Relaxed structures: Ag2ZnI4

In Ag2ZnI4, one Zn atom in 4 was replaced by Li, Fe or Bi. All runs used one cell of 28 atoms, in which the atoms and the lattice relaxed.

Ag2ZnI4 (Pmn21), relaxed in r2SCAN:
{"group": "Pmn2_1", "cell": {"a": 9.095, "b": 7.689, "c": 7.33}, "sites": [["Ag", "4b", 0.2463, 0.8198, 0.9995], ["I", "2a", 0, 0.3469, 0.3533], ["I", "2a", 0, 0.6401, 0.8538], ["I", "4b", 0.2446, 0.1758, 0.8875], ["Zn", "2a", 0, 0.3248, 0.9958]]}

Ag2ZnI4 (Pmn21), relaxed in r2SCAN+rVV10:
{"group": "Pmn2_1", "cell": {"a": 8.824, "b": 7.617, "c": 7.245}, "sites": [["Ag", "4b", 0.2453, 0.8177, 0.0024], ["I", "2a", 0, 0.359, 0.3542], ["I", "2a", 0, 0.6368, 0.841], ["I", "4b", 0.2476, 0.8258, 0.3908], ["Zn", "2a", 0, 0.3247, 0.9955]]}

Li substituting for Zn in Ag2ZnI4 (Pmn21), 1 in 4, relaxed in r2SCAN:
28
Lattice="0 -7.7044 -7.326 0 7.7091 -7.3309 8.9843 0.0024 -7.3285" pbc="T T T"
Ag 6.662 1.364 -18.274
I 6.637 1.337 -15.498
Ag 2.178 -1.374 -14.688
Ag 6.717 -1.326 -14.691
I 4.475 -4.947 -12.087
I 4.509 2.76 -12.09
I 0 2.628 -12.038
I 2.281 -1.357 -11.844
I 6.68 -1.337 -11.836
I 6.704 6.35 -11.846
Zn 4.486 -2.522 -11.032
Ag 6.75 1.391 -10.969
Zn 4.498 5.185 -11.035
Ag 2.322 1.361 -10.945
I 0 5.027 -8.489
I 4.515 -2.72 -8.413
I 4.47 4.986 -8.416
I 0 -2.746 -8.327
I 2.347 1.335 -8.17
I 2.234 -6.331 -8.123
I 6.751 1.376 -8.125
Ag 6.807 -1.377 -7.36
Ag 2.267 -1.329 -7.362
Li 0 2.505 -7.373
Zn 0 -5.201 -7.336
I 0 2.711 -4.64
I 2.304 -1.34 -4.508
Ag 2.234 1.389 -3.64

Li substituting for Zn in Ag2ZnI4 (Pmn21), 1 in 4, relaxed in PBEsol:
28
Lattice="0 -7.5413 -7.172 0 7.5421 -7.1728 8.7886 0.0004 -7.1724" pbc="T T T"
Ag 6.525 1.328 -17.896
I 6.437 1.316 -15.164
Ag 2.143 -1.348 -14.376
Ag 6.565 -1.305 -14.369
I 4.377 -4.87 -11.874
I 4.412 2.672 -11.875
I 0 2.623 -11.746
I 2.183 -1.334 -11.588
I 6.579 -1.312 -11.576
I 6.606 6.208 -11.588
Zn 4.386 -2.475 -10.792
Zn 4.403 5.067 -10.793
Ag 2.264 1.327 -10.724
Ag 6.604 1.36 -10.737
I 0 4.927 -8.341
I 0 -2.656 -8.194
I 4.414 -2.713 -8.194
I 4.374 4.829 -8.194
I 2.23 -6.195 -7.95
I 2.351 1.315 -7.991
I 6.558 1.346 -7.951
Zn 0 -5.085 -7.184
Ag 2.224 -1.305 -7.196
Ag 6.646 -1.348 -7.204
Li 0 2.432 -7.223
I 0 2.706 -4.521
I 2.21 -1.313 -4.404
Ag 2.185 1.36 -3.564

Li substituting for Zn in Ag2ZnI4 (Pmn21), 1 in 4, relaxed in r2SCAN+rVV10:
28
Lattice="0 -7.6258 -7.2424 0 7.621 -7.2373 8.747 -0.0024 -7.2398" pbc="T T T"
Ag 6.481 1.36 -18.045
I 6.405 1.309 -15.288
Ag 2.112 -1.392 -14.486
Ag 6.548 -1.34 -14.493
I 4.356 -4.879 -12.027
I 4.391 2.745 -12.025
I 0 2.693 -11.885
I 2.153 -1.339 -11.671
I 6.566 -1.323 -11.671
I 6.594 6.285 -11.668
Zn 4.366 -2.499 -10.899
Zn 4.381 5.124 -10.897
Ag 2.266 1.362 -10.805
Ag 6.562 1.385 -10.817
I 0 4.929 -8.456
I 4.393 -2.775 -8.302
I 0 -2.736 -8.326
I 4.354 4.849 -8.299
I 2.229 -6.284 -8.008
I 2.342 1.311 -8.048
I 6.518 1.339 -8.005
Zn 0 -5.146 -7.258
Ag 2.199 -1.338 -7.253
Li 0 2.456 -7.292
Ag 6.635 -1.389 -7.246
I 0 2.755 -4.596
I 2.181 -1.32 -4.431
Ag 2.185 1.388 -3.577

Fe substituting for Zn in Ag2ZnI4 (Pmn21), 1 in 4, spin-polarized, relaxed in r2SCAN:
28
Lattice="0 -7.6979 -7.3371 0 7.6957 -7.3347 9.0934 -0.0011 -7.3359" pbc="T T T"
Ag 6.77 1.388 -18.357
I 4.543 -2.692 -15.754
I 6.879 1.324 -15.519
Ag 2.264 -1.375 -14.675
Ag 6.838 -1.401 -14.668
I 4.541 -4.919 -12.093
I 0 2.663 -12.078
I 4.552 2.777 -12.092
I 2.324 -1.353 -11.83
I 6.769 -1.348 -11.824
I 6.769 6.343 -11.829
Zn 4.547 -2.499 -11.038
Ag 2.323 1.389 -11.021
Ag 6.776 1.393 -10.999
Zn 4.547 5.197 -11.036
I 0 -2.768 -8.395
I 4.55 -2.691 -8.418
I 0 4.945 -8.361
I 2.227 -6.337 -8.158
I 2.214 1.325 -8.183
I 6.866 1.36 -8.157
Zn 0 -5.194 -7.364
Fe 0 2.498 -7.367
Ag 2.255 -1.399 -7.332
Ag 6.83 -1.374 -7.339
I 0 2.658 -4.734
I 2.324 -1.347 -4.488
Ag 2.317 1.394 -3.663

Fe substituting for Zn in Ag2ZnI4 (Pmn21), 1 in 4, spin-polarized, relaxed in PBEsol:
28
Lattice="0 -7.5133 -7.173 0 7.5238 -7.1839 8.9139 0.0052 -7.1785" pbc="T T T"
Ag 6.646 1.364 -17.958
I 4.458 -2.651 -15.375
I 6.729 1.339 -15.177
Ag 2.222 -1.328 -14.363
Ag 6.696 -1.33 -14.359
I 4.451 -4.84 -11.861
I 4.463 2.678 -11.866
I 0 2.652 -11.781
I 2.233 -1.326 -11.574
I 6.679 -1.324 -11.569
I 6.681 6.193 -11.579
Zn 4.456 -2.442 -10.798
Ag 2.268 1.358 -10.78
Ag 6.658 1.361 -10.768
Zn 4.458 5.076 -10.803
I 0 -2.655 -8.248
I 4.456 -2.656 -8.197
I 0 4.848 -8.207
I 2.222 -6.174 -7.979
I 2.185 1.334 -7.999
I 6.692 1.344 -7.984
Zn 0 -5.055 -7.198
Ag 2.218 -1.335 -7.181
Ag 6.692 -1.333 -7.185
Fe 0 2.461 -7.216
I 0 2.62 -4.634
I 2.235 -1.329 -4.39
Ag 2.256 1.356 -3.59

Fe substituting for Zn in Ag2ZnI4 (Pmn21), 1 in 4, spin-polarized, relaxed in r2SCAN+rVV10:
28
Lattice="0 -7.6166 -7.2459 0 7.6185 -7.2479 8.8191 0.001 -7.2469" pbc="T T T"
Ag 6.552 1.397 -18.115
I 6.596 1.306 -15.305
Ag 2.19 -1.377 -14.476
Ag 6.635 -1.399 -14.467
I 4.402 -4.841 -12.044
I 4.418 2.777 -12.045
I 2.18 -1.326 -11.661
I 6.635 -1.32 -11.654
I 6.639 6.292 -11.662
Zn 4.408 -2.47 -10.907
Ag 2.267 1.396 -10.868
Zn 4.411 5.148 -10.908
Ag 6.562 1.4 -10.845
I 0 -2.757 -8.384
I 0 4.87 -8.359
I 4.413 -2.758 -8.311
I 4.406 4.859 -8.312
I 2.223 1.305 -8.058
I 2.228 -6.281 -8.032
I 6.591 1.336 -8.034
Zn 0 -5.136 -7.272
Fe 0 2.468 -7.285
Ag 2.184 -1.4 -7.22
Ag 6.629 -1.378 -7.229
I 0 -4.885 -4.672
I 0 2.729 -4.672
I 2.184 -1.321 -4.407
Ag 2.257 1.399 -3.598

Bi substituting for Zn in Ag2ZnI4 (Pmn21), 1 in 4, spin-polarized, relaxed in r2SCAN:
28
Lattice="0 -7.7693 -7.3971 0 7.6881 -7.3125 9.1861 -0.0406 -7.3548" pbc="T T T"
Ag 6.784 1.325 -18.519
I 6.38 1.202 -15.687
Ag 2.171 -1.477 -14.792
Ag 6.839 -1.47 -14.748
I 4.522 -4.93 -12.157
I 4.664 2.799 -12.114
I 0 2.627 -12.027
I 2.361 -1.382 -11.915
I 6.799 -1.342 -11.891
I 6.825 6.347 -11.872
Ag 2.402 1.366 -11.164
Zn 4.579 -2.507 -11.082
Zn 4.607 5.222 -11.04
Ag 6.807 1.349 -10.913
I 4.649 -2.722 -8.474
I 0 4.932 -8.436
I 4.538 5.006 -8.432
I 0 -2.75 -8.345
I 2.806 1.242 -8.333
I 2.231 -6.349 -8.126
I 6.955 1.38 -8.084
Ag 2.347 -1.43 -7.394
Ag 7.015 -1.437 -7.437
Zn 0 -5.219 -7.348
Bi 0 1.561 -7.205
I 2.387 -1.301 -4.537
I 0 2.752 -4.483
Ag 2.379 1.389 -3.558

Bi substituting for Zn in Ag2ZnI4 (Pmn21), 1 in 4, spin-polarized, relaxed in PBEsol:
28
Lattice="0 -7.535 -7.1994 0 7.5199 -7.1838 8.9717 -0.0075 -7.1916" pbc="T T T"
Ag 6.644 1.38 -18.095
I 4.528 -2.604 -15.407
I 6.134 1.336 -15.348
Ag 2.146 -1.433 -14.478
Ag 6.805 -1.209 -14.396
I 4.412 -4.782 -11.896
I 4.56 2.745 -11.888
I 2.238 -1.297 -11.655
I 0 2.676 -11.736
I 6.688 -1.284 -11.592
I 6.733 6.231 -11.647
Ag 2.328 1.388 -10.904
Zn 4.446 -2.386 -10.809
Zn 4.526 5.141 -10.801
Ag 6.674 1.368 -10.691
I 0 -2.653 -8.241
I 4.444 -2.596 -8.215
I 2.838 1.343 -8.157
I 0 4.726 -8.243
I 2.217 -6.196 -7.923
I 6.755 1.332 -7.916
Ag 6.826 -1.426 -7.287
Zn 0 -5.077 -7.159
Ag 2.167 -1.202 -7.204
Bi 0 1.388 -7.096
I 2.283 -1.277 -4.4
I 0 2.698 -4.449
Ag 2.298 1.376 -3.499

Bi substituting for Zn in Ag2ZnI4 (Pmn21), 1 in 4, spin-polarized, relaxed in r2SCAN+rVV10:
28
Lattice="0 -7.6473 -7.2671 0 7.5563 -7.1722 9.0159 -0.0455 -7.2196" pbc="T T T"
Ag 6.673 1.325 -18.131
I 4.488 -2.776 -15.502
I 6.148 1.199 -15.355
Ag 2.122 -1.507 -14.516
Ag 6.77 -1.432 -14.461
I 4.44 -4.849 -12.004
I 4.576 2.753 -11.957
I 0 2.684 -11.776
I 2.251 -1.359 -11.665
I 6.735 -1.346 -11.629
I 6.765 6.243 -11.618
Zn 4.483 -2.466 -10.873
Ag 2.343 1.371 -10.911
Zn 4.533 5.136 -10.825
Ag 6.697 1.349 -10.727
I 0 -2.721 -8.33
I 4.528 -2.731 -8.282
I 0 4.757 -8.322
I 2.868 1.245 -8.135
I 2.216 -6.265 -7.968
I 6.8 1.337 -7.921
Ag 6.894 -1.462 -7.296
Zn 0 -5.131 -7.213
Ag 2.246 -1.386 -7.241
Bi 0 1.402 -7.139
I 0 2.756 -4.514
I 2.281 -1.301 -4.41
Ag 2.318 1.394 -3.507
